Cu5Ga (Cmmm)

Cu5Ga was built from Mn5Ga (Cmmm) by replacing Mn by Cu.

Structure relaxed by PBEsol in our DFT code.

Computing times, on virtual CPUs of a shared AMD EPYC server
Method | k-points | One run
PBEsol (our DFT code) | 10×10×10 | 42 s on 1 CPU
r2SCAN (VASP) | 10×10×10 | not given
One run is the wall time to compute the 6-atom cell from scratch, at fixed geometry with those k-points, plus any analysis of its bands, orbitals and charges, which differs between methods.

The cell's proportions changed by 25% as it relaxed. The density of states is a broadened average over interpolated bands, and can be 20% or more from the value at the Fermi level itself.

The crystal is orthorhombic (Cmmm). Its primitive cell in fractional coordinates:
a, b, c = 5.691, 5.691, 3.637 Å; α, β, γ = 90°, 90°, 143.08°
Cu 0 0 0
Cu 0.6694 0.3306 0
Cu 0.3306 0.6694 0
Cu 0.833 0.167 0.5
Cu 0.167 0.833 0.5
Ga 0.5 0.5 0.5

At 0 K, PBEsol finds no imaginary vibration at the zone centre.

Formation energy (eV/atom): PBEsol gives −0.079
Volume per atom (Å³): PBEsol gives 11.79
Bulk modulus (GPa): PBEsol gives 157
Density of states at E_F (states/eV per atom): PBEsol gives 0.32
Shear modulus (GPa): PBEsol gives 49
Debye temperature from elasticity (K): PBEsol gives 340
Highest phonon at Γ (cm⁻¹): PBEsol gives 241

It has no band gap in PBEsol. The hybrid HISS in our DFT code has no result, as its electronic state failed the program's own checks. The hybrid HSE06 in our DFT code has no result, as its electronic state failed the program's own checks.